Trigonal Sr3AuVO6 from first principles

The starting structure is that of Sr3ScNiO6 (R-3c), with Ni replaced by V, and Sc replaced by Au.

Method
VASP relaxed the atoms and the lattice in PBE+U, with PBE PAW potentials (O, V_pv, Sr_sv, Au), a 520 eV cutoff, Gaussian smearing of 0.05 eV, U = 3.25 eV on V d and 3×3×3 k-points along the computed cell's own vectors. r2SCAN was run once at that geometry, with no U, from the same starting spins. The spins are collinear and spin–orbit coupling is left out, so no moment has an orbital part. An atom's moment is the part within a sphere round it, so the atoms' moments needn't add up to the cell's.

Computing times, on virtual CPUs of a shared server
Method | k-points | Work | Runs | Total CPU time
PBE+U (VASP) | 3×3×3 | 1 cell of 22 atoms, relaxed | 3 | 23 min
r2SCAN (VASP) | 3×3×3 | 1 cell of 22 atoms, fixed geometry | 1 | 18 min
A total includes any relaxation, mostly from another method's geometry, and further runs for band edges, spin states, other properties or references, whose cells and meshes can differ.

A machine-learned potential finds that the relaxed structure, once disturbed, distorts and gains about 51 meV per atom or more. The PBE+U formation energy is against the pure elements, each relaxed by the same method but with no U on V. It includes the fitted corrections of Wang et al. (2021) that the Materials Project uses: −0.687 eV for each O and −1.700 eV for each V. In a test on known compounds, such values lay typically 0.05 eV per atom from measured enthalpies, and over 0.18 in one case of ten. It doesn't show whether the crystal is stable against other compounds.

Structure
The crystal is trigonal (R-3c). Its 22-atom cell in fractional coordinates:
a, b, c = 6.832, 6.832, 6.832 Å; α, β, γ = 89.09°, 89.09°, 89.09°
O 0.2673 0.0707 0.9366
O 0.0707 0.9366 0.2673
O 0.9366 0.2673 0.0707
O 0.5634 0.4293 0.2327
O 0.4293 0.2327 0.5634
O 0.2327 0.5634 0.4293
O 0.7327 0.9293 0.0634
O 0.9293 0.0634 0.7327
O 0.0634 0.7327 0.9293
O 0.4366 0.5707 0.7673
O 0.7673 0.4366 0.5707
O 0.5707 0.7673 0.4366
V 0 0 0
V 0.5 0.5 0.5
Sr 0.8963 0.6037 0.25
Sr 0.25 0.8963 0.6037
Sr 0.75 0.1037 0.3963
Sr 0.1037 0.3963 0.75
Sr 0.6037 0.25 0.8963
Sr 0.3963 0.75 0.1037
Au 0.25 0.25 0.25
Au 0.75 0.75 0.75

Spin moments in μB, in the same order of atoms:
PBE+U: 0.00 0.00 0.00 0.00 0.00 0.00 0.00 0.00 0.00 0.00 0.00 0.00 0.00 0.00 0.00 0.00 0.00 0.00 0.00 0.00 0.00 0.00
r2SCAN: 0.00 0.00 0.00 0.00 0.00 0.00 0.00 0.00 0.00 0.00 0.00 0.00 0.00 0.00 0.00 0.00 0.00 0.00 0.00 0.00 0.00 0.00

Results
Net spin moment of the 22-atom cell: PBE+U gives 0.00 μB, r2SCAN gives 0.02 μB
Formation energy: PBE+U gives −2.497 eV/atom
Volume: PBE+U gives 14.49 Å³ per atom

In PBE+U the state given has no atom with a moment of 0.1 μB or more, and a gap at the computed k-points. Its spins started with sizes of 3 μB on V. The crystal was first relaxed from a start with parallel spins, and one other pattern of signs was then tried at that geometry. That ended with much the same moments as the first. An order that wasn't tried may lie lower. The relaxation kept the symmetry of the atoms and their starting spins. Any distortions of under 0.02 Å were then averaged out.